Relaxed structures: InFeTa2O8

In InFeTa2O8, every Fe atom was replaced by Al or Ga. Each began in the structure of InFeTa2O8, and the atoms and the lattice relaxed within its symmetry.

InFeTa2O8 (Cm), spin-polarized, relaxed in HSE06 (VASP):
{"group": "Cm", "cell": {"a": 12.929, "b": 3.862, "c": 6.803, "beta": 107.31}, "sites": [["Fe", "2a", 0.1919, 0, 0.2937], ["In", "2a", 0.3057, 0.5, 0.6972], ["O", "2a", 0.0553, 0, 0.3677], ["O", "2a", 0.1271, 0.5, 0.7043], ["O", "2a", 0.1373, 0, 0.0037], ["O", "2a", 0.2458, 0, 0.6403], ["O", "2a", 0.2459, 0.5, 0.3431], ["O", "2a", 0.3679, 0, 0.3076], ["O", "2a", 0.3704, 0.5, 0.0094], ["O", "2a", 0.4505, 0.5, 0.6262], ["Ta", "2a", 0.1031, 0, 0.7216], ["Ta", "2a", 0.3991, 0.5, 0.2852]]}

AlInTa2O8 (Cm), relaxed in PBEsol (VASP):
{"group": "Cm", "cell": {"a": 12.744, "b": 3.849, "c": 6.697, "beta": 107.19}, "sites": [["Al", "2a", 0.1966, 0, 0.304], ["In", "2a", 0.3037, 0.5, 0.6908], ["O", "2a", 0.0571, 0, 0.3593], ["O", "2a", 0.1281, 0.5, 0.7082], ["O", "2a", 0.1438, 0, 0.0174], ["O", "2a", 0.2384, 0.5, 0.3371], ["O", "2a", 0.2443, 0, 0.6227], ["O", "2a", 0.3603, 0, 0.3098], ["O", "2a", 0.3702, 0.5, 0.0051], ["O", "2a", 0.4518, 0.5, 0.6282], ["Ta", "2a", 0.1058, 0, 0.7316], ["Ta", "2a", 0.3999, 0.5, 0.2859]]}

AlInTa2O8 (Cm), relaxed in r2SCAN (VASP):
{"group": "Cm", "cell": {"a": 12.716, "b": 3.851, "c": 6.712, "beta": 107.18}, "sites": [["Al", "2a", 0.1966, 0, 0.3042], ["In", "2a", 0.3036, 0.5, 0.6898], ["O", "2a", 0.0573, 0, 0.3572], ["O", "2a", 0.1282, 0.5, 0.7092], ["O", "2a", 0.1441, 0, 0.0188], ["O", "2a", 0.238, 0.5, 0.3371], ["O", "2a", 0.2444, 0, 0.6233], ["O", "2a", 0.3601, 0, 0.3096], ["O", "2a", 0.3694, 0.5, 0.0042], ["O", "2a", 0.4521, 0.5, 0.6283], ["Ta", "2a", 0.1062, 0, 0.7342], ["Ta", "2a", 0.4, 0.5, 0.284]]}

InGaTa2O8 (Cm), relaxed in PBEsol (VASP):
{"group": "Cm", "cell": {"a": 12.957, "b": 3.847, "c": 6.77, "beta": 107.55}, "sites": [["Ga", "2a", 0.1918, 0, 0.2993], ["In", "2a", 0.3054, 0.5, 0.6937], ["O", "2a", 0.0556, 0, 0.3675], ["O", "2a", 0.1286, 0.5, 0.7046], ["O", "2a", 0.139, 0, 0.0085], ["O", "2a", 0.2427, 0.5, 0.3396], ["O", "2a", 0.245, 0, 0.6326], ["O", "2a", 0.366, 0, 0.3092], ["O", "2a", 0.3713, 0.5, 0.0072], ["O", "2a", 0.451, 0.5, 0.627], ["Ta", "2a", 0.1037, 0, 0.7252], ["Ta", "2a", 0.3998, 0.5, 0.2857]]}

InGaTa2O8 (Cm), relaxed in r2SCAN (VASP):
{"group": "Cm", "cell": {"a": 12.928, "b": 3.852, "c": 6.788, "beta": 107.51}, "sites": [["Ga", "2a", 0.1926, 0, 0.3], ["In", "2a", 0.3053, 0.5, 0.6934], ["O", "2a", 0.0556, 0, 0.3654], ["O", "2a", 0.1284, 0.5, 0.7048], ["O", "2a", 0.1394, 0, 0.009], ["O", "2a", 0.2422, 0.5, 0.3397], ["O", "2a", 0.2454, 0, 0.6333], ["O", "2a", 0.3658, 0, 0.309], ["O", "2a", 0.3705, 0.5, 0.0068], ["O", "2a", 0.4511, 0.5, 0.6273], ["Ta", "2a", 0.1039, 0, 0.7271], ["Ta", "2a", 0.3999, 0.5, 0.2841]]}

AlInTa2O8 (Cm), held on the lattice of InFeTa2O8, relaxed in HSE06 (VASP):
{"group": "Cm", "cell": {"a": 12.93, "b": 3.862, "c": 6.803, "beta": 107.31}, "sites": [["Al", "2a", 0.1949, 0, 0.3017], ["In", "2a", 0.305, 0.5, 0.6903], ["O", "2a", 0.0555, 0, 0.3544], ["O", "2a", 0.1293, 0.5, 0.7111], ["O", "2a", 0.1433, 0, 0.0157], ["O", "2a", 0.2406, 0.5, 0.3397], ["O", "2a", 0.2426, 0, 0.6248], ["O", "2a", 0.3615, 0, 0.3086], ["O", "2a", 0.3672, 0.5, 0.0064], ["O", "2a", 0.4536, 0.5, 0.6294], ["Ta", "2a", 0.106, 0, 0.7346], ["Ta", "2a", 0.4005, 0.5, 0.2833]]}

AlInTa2O8 (Cm), held on the lattice of InFeTa2O8, relaxed in PBEsol (VASP):
{"group": "Cm", "cell": {"a": 12.971, "b": 3.866, "c": 6.8, "beta": 107.33}, "sites": [["Al", "2a", 0.1958, 0, 0.3026], ["In", "2a", 0.3049, 0.5, 0.6909], ["O", "2a", 0.0557, 0, 0.3565], ["O", "2a", 0.1291, 0.5, 0.7093], ["O", "2a", 0.1436, 0, 0.0155], ["O", "2a", 0.2403, 0.5, 0.3392], ["O", "2a", 0.2427, 0, 0.6227], ["O", "2a", 0.3609, 0, 0.3097], ["O", "2a", 0.3675, 0.5, 0.0067], ["O", "2a", 0.4532, 0.5, 0.6291], ["Ta", "2a", 0.1058, 0, 0.7324], ["Ta", "2a", 0.4005, 0.5, 0.2854]]}

AlInTa2O8 (Cm), held on the lattice of InFeTa2O8, relaxed in r2SCAN (VASP):
{"group": "Cm", "cell": {"a": 12.944, "b": 3.872, "c": 6.82, "beta": 107.33}, "sites": [["Al", "2a", 0.1955, 0, 0.303], ["In", "2a", 0.3048, 0.5, 0.6895], ["O", "2a", 0.0557, 0, 0.3531], ["O", "2a", 0.1292, 0.5, 0.7107], ["O", "2a", 0.1441, 0, 0.0173], ["O", "2a", 0.2398, 0.5, 0.3394], ["O", "2a", 0.2427, 0, 0.6234], ["O", "2a", 0.361, 0, 0.3093], ["O", "2a", 0.3665, 0.5, 0.0055], ["O", "2a", 0.4537, 0.5, 0.6299], ["Ta", "2a", 0.1063, 0, 0.7358], ["Ta", "2a", 0.4005, 0.5, 0.283]]}
